Relaxed structures: MgLa2FeO6

In MgLa2FeO6, every O atom was replaced by S or Se. Each began in the structure of MgLa2FeO6, and the atoms and the lattice relaxed within its symmetry.

MgLa2FeO6 (R-3), spin-polarized, unstable to distortion according to a learned potential, relaxed in r2SCAN (VASP):
{"group": "R-3", "cell": {"a": 5.505, "c": 13.144}, "sites": [["Fe", "3b", 0, 0, 0.5], ["La", "6c", 0, 0, 0.2511], ["Mg", "3a", 0, 0, 0], ["O", "18f", 0.0131, 0.4501, 0.2473]]}

MgLa2FeS6 (R-3), spin-polarized, relaxed in r2SCAN (VASP) (doubtful):
{"group": "R-3", "cell": {"a": 6.945, "c": 15.221}, "sites": [["Fe", "3b", 0, 0, 0.5], ["La", "6c", 0, 0, 0.2576], ["Mg", "3a", 0, 0, 0], ["S", "18f", 0.0169, 0.4193, 0.2515]]}

MgLa2FeSe6 (R-3), spin-polarized, relaxed in r2SCAN (VASP) (doubtful):
{"group": "R-3", "cell": {"a": 7.353, "c": 15.722}, "sites": [["Fe", "3b", 0, 0, 0.5], ["La", "6c", 0, 0, 0.2601], ["Mg", "3a", 0, 0, 0], ["Se", "18f", 0.0157, 0.4128, 0.2518]]}
